Relaxed structures: CdHg4SSe4

One point defect at a time was put into CdHg4SSe4: Se vacancy (site 2 of 4); Se vacancy (site 3 of 4); S interstitial. The perfect cell has 30 atoms. Its lattice was held, and the atoms relaxed.

A neutral Se vacancy (site 2 of 4) in CdHg4SSe4 (Imm2), 30-atom cell, relaxed in r2SCAN:
29
Lattice="4.3419 4.3431 0 8.6838 -4.3431 0 -2.1709 -2.1715 -15.2169" pbc="T T T"
Cd 4.342 -4.343 -14.785
Se 6.527 -4.704 -13.344
Se 6.499 0.361 -13.344
Hg 2.076 -1.356 -12.731
Hg 2.265 1.356 -12.731
Hg 6.513 -2.172 -11.125
S 0 -2.172 -10.9
S 4.188 -2.154 -10.697
S 8.837 -2.189 -10.697
Hg 0.01 -0.164 -9.419
Hg 4.332 0.164 -9.419
Hg 8.684 0 -9.222
Se 2.171 0 -7.759
Se 6.555 -4.346 -7.705
Se 6.471 0.002 -7.705
Hg 6.513 -2.172 -6.16
Hg 10.763 -2.207 -6.189
Hg 2.263 -2.136 -6.189
Se 4.342 2.172 -4.632
Se 4.363 -2.157 -4.513
Se 8.663 -2.186 -4.513
Hg 8.588 -4.434 -3.017
Hg 8.684 0 -2.987
Hg 4.438 0.091 -3.017
Se 2.171 0 -1.489
Se 6.539 -0.047 -1.305
Se 10.828 0.047 -1.305
Cd 10.352 -2.198 -0.06
Cd 7.016 2.198 -0.06

A neutral Se vacancy (site 2 of 4) in CdHg4SSe4 (Imm2), 30-atom cell, relaxed in PBEsol:
29
Lattice="4.3078 4.3088 0 8.6155 -4.3088 0 -2.1539 -2.1544 -15.0779" pbc="T T T"
Cd 4.308 -4.309 -14.671
Se 6.46 -4.613 -13.194
Se 6.463 0.304 -13.194
Hg 2.054 -1.366 -12.433
Hg 2.254 1.366 -12.433
Hg 6.462 -2.154 -11.381
S 0 -2.154 -10.763
S 8.752 -2.186 -10.639
S 4.172 -2.123 -10.639
Hg -0.042 -0.111 -9.303
Hg 8.616 0 -9.251
Hg 4.35 0.111 -9.303
Se 6.46 -4.307 -7.653
Se 2.154 0 -7.715
Se 6.463 -0.002 -7.653
Hg 6.462 -2.154 -6.099
Hg 10.713 -2.19 -6.141
Hg 2.211 -2.119 -6.141
Se 4.308 2.154 -4.576
Se 8.607 -2.167 -4.488
Se 4.316 -2.141 -4.488
Hg -0.063 -0.065 -2.976
Hg 8.616 0 -2.955
Hg 4.371 0.065 -2.976
Se 2.154 0 -1.428
Se 6.479 -0.049 -1.304
Se 10.752 0.049 -1.304
Cd 10.3 -2.157 -0.012
Cd 6.931 2.157 -0.012

A neutral Se vacancy (site 2 of 4) in CdHg4SSe4 (Imm2), 30-atom cell, relaxed in r2SCAN+D4:
29
Lattice="4.3263 4.3274 0 8.6525 -4.3274 0 -2.1631 -2.1637 -15.1485" pbc="T T T"
Cd 4.326 -4.327 -14.712
Se 6.504 -4.667 -13.264
Se 6.475 0.34 -13.264
Hg 2.07 -1.356 -12.683
Hg 2.256 1.356 -12.683
Hg 6.489 -2.164 -11.128
S 0 -2.164 -10.868
S 8.813 -2.184 -10.673
S 4.166 -2.143 -10.673
Hg 0.002 -0.16 -9.385
Hg 4.324 0.16 -9.385
Hg 8.653 0 -9.21
Se 6.527 -4.325 -7.682
Se 2.163 0 -7.735
Se 6.452 -0.002 -7.682
Hg 10.727 -2.196 -6.168
Hg 2.252 -2.131 -6.168
Hg 6.489 -2.164 -6.128
Se 4.326 2.164 -4.609
Se 4.343 -2.153 -4.49
Se 8.635 -2.174 -4.49
Hg -0.08 -0.085 -2.997
Hg 8.653 0 -2.952
Hg 4.406 0.085 -2.997
Se 2.163 0 -1.45
Se 6.504 -0.05 -1.29
Se 10.801 0.05 -1.29
Cd 10.354 -2.178 -0.017
Cd 6.951 2.178 -0.017

A neutral Se vacancy (site 3 of 4) in CdHg4SSe4 (Imm2), 30-atom cell, relaxed in r2SCAN:
29
Lattice="4.3419 4.3431 0 8.6838 -4.3431 0 -2.1709 -2.1715 -15.2169" pbc="T T T"
Cd 8.704 -3.837 -15.023
Cd 4.322 -0.506 -15.023
Se 6.462 -4.327 -13.784
Se 6.564 -0.016 -13.784
Se 2.171 0 -13.605
Hg 2.076 -2.252 -12.063
Hg 6.513 -2.172 -12.123
Hg 2.266 2.252 -12.063
S 4.333 -2.188 -10.746
S 8.693 -2.155 -10.746
S 0 -2.172 -10.612
Hg 8.684 0 -9.257
Hg 8.722 -4.241 -9.195
Hg 4.304 -0.102 -9.195
Se 6.507 -4.394 -7.7
Se 6.519 0.051 -7.7
Se 2.171 0 -7.637
Hg 6.513 -2.172 -6.204
Hg 2.032 -2.17 -5.968
Hg 2.31 2.17 -5.968
Se 8.674 -2.436 -4.553
Se 4.351 -1.907 -4.553
Se 4.342 2.172 -4.339
Hg 8.684 0 -4.085
Hg 0.817 -0.1 -2.336
Hg 3.525 0.1 -2.336
Se 6.157 0.02 -1.749
Se 11.211 -0.02 -1.749
Cd 6.513 -2.172 -0.304

A neutral Se vacancy (site 3 of 4) in CdHg4SSe4 (Imm2), 30-atom cell, relaxed in PBEsol:
29
Lattice="4.3078 4.3088 0 8.6155 -4.3088 0 -2.1539 -2.1544 -15.0779" pbc="T T T"
Cd 8.604 -3.847 -14.942
Cd 4.319 -0.462 -14.942
Se 6.407 -4.302 -13.643
Se 6.516 -0.007 -13.643
Se 2.154 0 -13.545
Hg 2.092 -2.199 -11.97
Hg 6.462 -2.154 -12.004
Hg 2.216 2.199 -11.97
S 4.297 -2.158 -10.628
S 8.627 -2.151 -10.628
S 0 -2.154 -10.541
Hg 8.616 0 -9.174
Hg 8.666 -4.256 -9.109
Hg 4.257 -0.053 -9.109
Se 6.458 -4.298 -7.62
Se 6.465 -0.01 -7.62
Se 2.154 0 -7.528
Hg 2.095 -2.231 -5.957
Hg 6.462 -2.154 -6.012
Hg 10.828 -2.078 -5.957
Se 8.63 -2.347 -4.465
Se 4.293 -1.962 -4.465
Se 4.308 2.154 -4.367
Hg 8.616 0 -3.447
Hg 0.788 -0.117 -2.589
Hg 3.52 0.117 -2.589
Se 6.195 -0.001 -1.762
Se 11.036 0.001 -1.762
Cd 6.462 -2.154 -0.268

A neutral Se vacancy (site 3 of 4) in CdHg4SSe4 (Imm2), 30-atom cell, relaxed in r2SCAN+D4:
29
Lattice="4.3263 4.3274 0 8.6525 -4.3274 0 -2.1631 -2.1637 -15.1485" pbc="T T T"
Cd 8.661 -3.861 -14.993
Cd 4.318 -0.466 -14.993
Se 6.434 -4.322 -13.731
Se 6.545 -0.005 -13.731
Se 2.163 0 -13.573
Hg 6.489 -2.164 -12.086
Hg 2.072 -2.232 -12.014
Hg 2.254 2.232 -12.014
S 4.32 -2.176 -10.701
S 8.659 -2.152 -10.701
S 0 -2.164 -10.565
Hg 8.653 0 -9.224
Hg 8.692 -4.229 -9.147
Hg 4.286 -0.099 -9.147
Se 6.479 -4.372 -7.658
Se 6.5 0.045 -7.658
Se 2.163 0 -7.588
Hg 6.489 -2.164 -6.15
Hg 2.031 -2.177 -5.932
Hg 2.295 2.177 -5.932
Se 8.646 -2.432 -4.508
Se 4.333 -1.895 -4.508
Se 4.326 2.164 -4.305
Hg 8.653 0 -4.006
Hg 0.81 -0.104 -2.32
Hg 3.516 0.104 -2.32
Se 6.155 0.024 -1.76
Se 11.15 -0.024 -1.76
Cd 6.489 -2.164 -0.314

A neutral S interstitial in CdHg4SSe4 (Imm2), 30-atom cell, relaxed in r2SCAN:
31
Lattice="4.3419 4.3431 0 8.6838 -4.3431 0 -2.1709 -2.1715 -15.2169" pbc="T T T"
Cd 4.448 -0.033 -15.178
Cd 4.389 -4.073 -14.984
Cd 0.004 -0.01 -14.676
Se 2.335 -0.037 -13.518
Se 6.486 0.242 -13.494
Se 6.425 -4.409 -13.336
Hg 6.494 -2.035 -12.22
Hg 2.232 2.013 -11.871
Hg 2.072 -2.07 -11.733
S 8.639 -2.123 -10.675
S 4.379 -2.063 -10.627
S -0.051 -2.029 -10.417
Hg 4.528 -4.263 -9.425
Hg 4.423 0.075 -9.161
Hg 8.541 -4.022 -9.032
Se 6.646 -0.039 -7.754
Se 2.156 -0.045 -7.748
Se 6.424 -4.439 -7.579
Hg 6.089 -2.186 -6.278
Hg 1.961 -2.295 -6.248
Hg 2.25 1.9 -6.006
Se 8.529 -2.162 -4.86
Se 4.126 -1.768 -4.605
Se 4.355 2.37 -4.539
Hg 8.816 0.197 -3.763
Hg 9.053 -3.733 -2.862
Hg 4.561 0.398 -2.797
Se 11.021 -0.542 -2.397
Se 6.802 0.028 -1.535
Se 2.316 0.146 -1.26
S 10.2 0.092 -0.434

A neutral S interstitial in CdHg4SSe4 (Imm2), 30-atom cell, relaxed in PBEsol:
31
Lattice="4.3078 4.3088 0 8.6155 -4.3088 0 -2.1539 -2.1544 -15.0779" pbc="T T T"
Cd 4.44 0 -15.044
Cd 4.419 -4.067 -14.877
Cd 0.057 0 -14.555
Se 2.354 -0.012 -13.388
Se 6.487 0.186 -13.401
Se 6.421 -4.357 -13.232
Hg 6.432 -2.032 -12.02
Hg 2.153 2.05 -11.772
Hg 2.076 -2.085 -11.723
S 4.328 -2.069 -10.52
S 8.56 -2.108 -10.541
S -0.032 -2.048 -10.385
Hg 8.687 0.07 -9.247
Hg 4.357 0.051 -9.099
Hg 8.521 -4.123 -9.038
Se 2.145 0.035 -7.652
Se 6.393 -4.359 -7.553
Se 6.534 -0.009 -7.643
Hg 1.988 -2.178 -6.203
Hg 6.173 -2.18 -6.142
Hg 2.233 2.051 -5.984
Se 8.493 -2.115 -4.773
Se 4.126 -1.752 -4.585
Se 4.343 2.344 -4.48
Hg 8.634 0.224 -3.597
Hg 8.928 -3.847 -2.886
Hg 4.474 0.325 -2.793
Se 10.871 -0.602 -2.387
Se 6.729 0.046 -1.522
Se 2.281 0.158 -1.265
S 10.09 0.088 -0.412

A neutral S interstitial in CdHg4SSe4 (Imm2), 30-atom cell, relaxed in r2SCAN+D4:
31
Lattice="4.3263 4.3274 0 8.6525 -4.3274 0 -2.1631 -2.1637 -15.1485" pbc="T T T"
Cd 4.439 -0.04 -15.121
Cd 4.381 -4.059 -14.918
Cd -0.001 -0.013 -14.601
Se 2.333 -0.052 -13.466
Se 6.464 0.264 -13.435
Se 6.397 -4.408 -13.263
Hg 6.474 -2.02 -12.201
Hg 2.246 1.972 -11.81
Hg 2.058 -2.056 -11.648
S 8.611 -2.114 -10.645
S 4.374 -2.043 -10.589
S -0.056 -2.009 -10.343
Hg 4.543 -4.242 -9.414
Hg 4.421 0.075 -9.103
Hg 8.49 -3.967 -8.974
Se 2.142 -0.064 -7.724
Se 6.648 -0.056 -7.725
Se 6.391 -4.436 -7.532
Hg 6.038 -2.184 -6.247
Hg 6.258 2.013 -6.226
Hg 2.241 1.854 -5.973
Se 8.487 -2.144 -4.85
Se 4.087 -1.744 -4.58
Se 4.332 2.377 -4.514
Hg 8.795 0.208 -3.748
Hg 9.022 -3.69 -2.849
Hg 4.547 0.405 -2.781
Se 10.986 -0.541 -2.384
Se 6.791 0.019 -1.541
Se 2.307 0.147 -1.254
S 10.152 0.092 -0.426
